Relaxed structures: BaSrHf2Pt4Bi4

In BaSrHf2Pt4Bi4, every Pt atom was replaced by Pd, Ag or Au. Each began in the structure of BaSrHf2Pt4Bi4, and the atoms and the lattice relaxed within its symmetry.

BaSrHf2Au4Bi4 (R3m), held on the lattice of BaSrHf2Pt4Bi4, relaxed in PBEsol (VASP):
{"group": "R3m", "cell": {"a": 4.647, "c": 50.188}, "sites": [["Au", "3a", 0, 0, 0.1913], ["Au", "3a", 0, 0, 0.4294], ["Au", "3a", 0, 0, 0.696], ["Au", "3a", 0, 0, 0.9244], ["Ba", "3a", 0, 0, 0.6292], ["Bi", "3a", 0, 0, 0.0059], ["Bi", "3a", 0, 0, 0.2477], ["Bi", "3a", 0, 0, 0.501], ["Bi", "3a", 0, 0, 0.752], ["Hf", "3a", 0, 0, 0.3745], ["Hf", "3a", 0, 0, 0.8703], ["Sr", "3a", 0, 0, 0.1283]]}
